Relaxed structures: Al2InGaO6

Biaxial strain was applied to Al2InGaO6 in the (0001) plane. Positive strain is tensile. Indices refer to the conventional cell of the ordered crystal (R3). The atoms and the rest of the lattice relaxed, so that the only stress is the imposed one.

Al2InGaO6 (R3), -2% biaxial strain in the (0001) plane, relaxed in PBE (VASP):
{"group": "R3", "cell": {"a": 4.968, "c": 13.669}, "sites": [["Al", "3a", 0, 0, 0.1527], ["Al", "3a", 0, 0, 0.648], ["Ga", "3a", 0, 0, 0.8565], ["In", "3a", 0, 0, 0.3672], ["O", "9b", 0.0095, 0.6406, 0.9105], ["O", "9b", 0.0168, 0.4046, 0.4147]]}

Al2InGaO6 (R3), -1% biaxial strain in the (0001) plane, relaxed in PBE (VASP):
{"group": "R3", "cell": {"a": 5.019, "c": 13.579}, "sites": [["Al", "3a", 0, 0, 0.3523], ["Al", "3a", 0, 0, 0.848], ["Ga", "3a", 0, 0, 0.1429], ["In", "3a", 0, 0, 0.6321], ["O", "9b", 0.0358, 0.6926, 0.4228], ["O", "9b", 0.0707, 0.3509, 0.9187]]}

Al2InGaO6 (R3), +2% biaxial strain in the (0001) plane, other dimensions held, relaxed in PBE (VASP):
{"group": "R3", "cell": {"a": 5.171, "c": 13.492}, "sites": [["Al", "3a", 0, 0, 0.3532], ["Al", "3a", 0, 0, 0.8498], ["Ga", "3a", 0, 0, 0.1424], ["In", "3a", 0, 0, 0.6316], ["O", "9b", 0.0357, 0.6918, 0.4226], ["O", "9b", 0.0685, 0.3529, 0.9184]]}
